Computed properties of Yb2SnTiO6 (P4/mmm)

Yb2SnTiO6 was built from Eu2ZrTiO6 (P4/mmm; itself made from EuTiO3 by substitution) by replacing Zr by Sn, then replacing Eu by Yb.

How was it computed?
VASP relaxed the cell in PBEsol, with PBE PAW potentials (O, Ti_sv, Sn_d, Yb_2), a 520 eV cutoff, Gaussian smearing of 0.1 eV. That geometry also served for r2SCAN (VASP). A copy was also relaxed with the machine-learned potential MACE-MPA-0.

Computing times, on virtual CPUs of a shared server
Method | k-points | One run
PBEsol (VASP) | 7×7×4 | 79 s on 2 CPUs
r2SCAN (VASP) | 7×7×4 | 5.4 min on 1 CPU
MACE-MPA-0 | n/a | under 1 s on 1 CPU
One run is the wall time to compute the 10-atom cell from scratch, at fixed geometry with those k-points, plus any analysis of its bands, orbitals and charges, which differs between methods.

A machine-learned potential finds that this structure, once disturbed, distorts and gains at least 669 meV per atom. PBEsol: The 4f electrons are frozen in the core as in Yb2+, so there are no 4f levels or moments; without U the 4f levels lie too near the Fermi level. r2SCAN: The 4f electrons are frozen in the core as in Yb2+, so there are no 4f levels or moments; without U the 4f levels lie too near the Fermi level. PBEsol (VASP): With the Yb_2 pseudopotential, volumes can be far from those in all-electron runs with the same functional: YbO's is 5% smaller and YbF2's over 10% smaller, while YbS's is 4% larger.

Where are the atoms?
data_Yb2SnTiO6
_symmetry_space_group_name_H-M 'P4/mmm'
_symmetry_Int_Tables_number 123
_cell_length_a 3.899
_cell_length_b 3.899
_cell_length_c 7.772
_cell_angle_alpha 90
_cell_angle_beta 90
_cell_angle_gamma 90
loop_
_atom_site_label
_atom_site_fract_x
_atom_site_fract_y
_atom_site_fract_z
O1 0.5 0.5 0.2406
O2 0 0.5 0
O3 0 0.5 0.5
Ti1 0.5 0.5 0
Sn1 0.5 0.5 0.5
Yb1 0 0 0.234

What does the calculation predict?
Method | Band gap (eV) | Formation energy (eV/atom) | Volume per atom (Å³)
PBEsol | 1.76 | −2.851 | 11.81
MACE-MPA-0 | n/a | −2.836 | 12.25
r2SCAN | 2.25 | n/a | n/a

In PBEsol the gap is indirect; the valence edge is mainly O p; the conduction edge is mainly Ti d.

What is known of its stability?
At 0 K, MACE-MPA-0 finds it unstable, with imaginary vibration at the zone centre (down to 166i cm⁻¹).